Computed properties of YBiO2Se (Cmcm)

YBiO2Se was modelled from Bi2O2Se (I4/mmm) by replacing 50% of the Bi by Y in an ordered pattern.

Our DFT code relaxed the cell in HSE06, with our DFT code's soft PAW datasets, plane waves to 420 eV, Gaussian smearing of 0.02 eV. A copy was also relaxed with r2SCAN (our DFT code) and the hybrid HSE03+SOC (our DFT code).

Computing times, on virtual CPUs of a shared AMD EPYC server
Method | k-points | One run
HSE06 (our DFT code) | 5×5×5 | 44 s on 4 CPUs
r2SCAN (our DFT code) | 5×5×5 | 39 s on 1 CPU
r2SCAN+rVV10 (our DFT code) | 5×5×5 | 27 s on 1 CPU
HSE03+SOC (our DFT code) | 3×3×3 | 4.8 min on 2 CPUs
One run is the wall time to compute the 10-atom cell from scratch, at fixed geometry with those k-points, plus any analysis of its bands, orbitals and charges, which differs between methods. Semilocal runs correct the energies, forces and stresses of HSE03+SOC (our DFT code) for a coarse k-mesh, and a single run's time leaves them out.

HSE03 is the screened hybrid HSE with about the range that was first printed for it, which is shorter than HSE06's.

The crystal is orthorhombic (Cmcm). Its primitive cell in extended XYZ format, in Å:
10
Lattice="3.8477 3.8477 0 3.8433 -3.8433 0 -1.9239 -1.9239 -6.0376" pbc="T T T"
O 1.926 0.004 -3.019
O 5.765 0 -3.019
O 3.843 1.922 -3.019
O 3.848 -1.917 -3.019
Se 1.924 1.924 -6.023
Se 3.846 0.002 -0.015
Y 1.924 1.924 -1.84
Y 3.846 0.002 -4.198
Bi 1.922 -1.922 -1.824
Bi 0 0 -4.213

Y has 4 O at 2.25 and 4 Se at 3.27 to 3.29 Å.

At 0 K, PBEsol in our DFT code finds no imaginary vibration at the zone centre. Its HSE06 energy of mixing from Bi2O2Se and Y2O2Se in the I4/mmm structure is +7 meV/atom.

Property | HSE06 | r2SCAN | HSE03+SOC
Band gap (eV) | 2.27 | 1.91 | 1.87
Formation energy (eV/atom) | −2.079 | −2.209 | n/a
Volume per atom (Å³) | 17.86 | 17.99 | 17.89
Harmonic-mean electron mass (m_e) | n/a | 0.585 | 0.651
Harmonic-mean hole mass (m_e) | n/a | 0.63 | 0.57

In HSE06 the gap is indirect. Local-orbital LDA in the program CP2K disagrees on the band gap, giving 1.28 eV.